Triclinic Zn2Sn2BiAsSb2 from first principles

This crystal was built from ZnSnAsSb (Cc) by replacing 50% of the As by Bi in an ordered pattern.

Structure relaxed by PBEsol in the program GPAW. Relaxed separately: the machine-learned potential PET-OMAD-S and r2SCAN (VASP).

Computing times, on virtual CPUs of a shared Intel Xeon server
Method | k-points | One run
PBEsol (GPAW) | 6×6×6 | 3.9 min on 8 CPUs
r2SCAN (VASP) | 6×6×6 | not given
HSE06 (VASP) | 6×6×6 | not given
PET-OMAD-S | n/a | under 1 s on 1 CPU
One run is the wall time to compute the 8-atom cell from scratch, at fixed geometry with those k-points, plus any analysis of its bands, orbitals and charges, which differs between methods. HSE06 (VASP) takes its exact exchange from every second k-point along each axis.

The density of states is a broadened average over interpolated bands, and can be 20% or more from the value at the Fermi level itself.

Formation energy (eV/atom): PBEsol gives −0.009, PET-OMAD-S gives −0.011, r2SCAN gives −0.093
Volume per atom (Å³): PBEsol gives 29.96, PET-OMAD-S gives 29.98, r2SCAN gives 30.60
Bulk modulus (GPa): PET-OMAD-S gives 46
Density of states within 0.4 eV of E_F (states/eV per atom): PBEsol gives 0.08

It has no band gap in PBEsol.

At 0 K, PET-OMAD-S finds no imaginary vibration in a supercell of 64 atoms. Its PBEsol energy of mixing from ZnSnAsSb and ZnSnBiSb in the Cc structure is +7 meV/atom.

The crystal is triclinic (P1). Its primitive cell in fractional coordinates:
a, b, c = 6.173, 6.219, 7.617 Å; α, β, γ = 114.08°, 113.74°, 89.96°
Zn 0.8651 0.0987 0.9771
Zn 0.1676 0.9007 0.5235
Bi 0.8056 0.5122 0.2484
As 0.5055 0.7801 0.7486
Sn 0.6256 0.403 0.5037
Sn 0.3911 0.6464 0.9956
Sb 0.0064 0.2426 0.7516
Sb 0.2309 0.0142 0.2512